Computed properties of CdAu5Zn2 (I4/mmm)

CdAu5Zn2 was modelled from MgAg5Zn2 (I4/mmm) by replacing Mg by Cd, then replacing Ag by Au.

r2SCAN: meta-GGA DFT (VASP), gave the structure
PBEsol: plane-wave DFT (VASP), relaxed for itself

Computing times, on virtual CPUs of a shared AMD EPYC server
Method | k-points | One run
r2SCAN (VASP) | 9×9×9 | not given
r2SCAN (GPAW) | 9×9×9 | 5.3 min on 8 CPUs
PBEsol (VASP) | 9×9×9 | not given
OFR2 (VASP) | 9×9×9 | not given
One run is the wall time to compute the 8-atom cell from scratch, at fixed geometry with those k-points, plus any analysis of its bands, orbitals and charges, which differs between methods.

A machine-learned potential finds that this structure, once disturbed, distorts and gains at least 21 meV per atom. The density of states is a broadened average over interpolated bands, and can be 20% or more from the value at the Fermi level itself.

data_CdAu5Zn2
_symmetry_space_group_name_H-M 'I4/mmm'
_symmetry_Int_Tables_number 139
_cell_length_a 6.697
_cell_length_b 6.697
_cell_length_c 6.103
_cell_angle_alpha 90
_cell_angle_beta 90
_cell_angle_gamma 90
loop_
_atom_site_label
_atom_site_fract_x
_atom_site_fract_y
_atom_site_fract_z
Cd1 0 0 0
Zn1 0 0.5 0
Au1 0 0 0.5
Au2 0.25 0.25 0.25

Property | Method and value
Formation energy (eV/atom) | r2SCAN gives −0.123, PBEsol gives −0.122
Volume per atom (Å³) | r2SCAN gives 17.10, PBEsol gives 16.65
Density of states at E_F (states/eV per atom) | r2SCAN gives 0.29, PBEsol gives 0.30

It has no band gap in r2SCAN. The machine-learned potential PET-OMat-S has no result, as it relaxes the parent to another structure.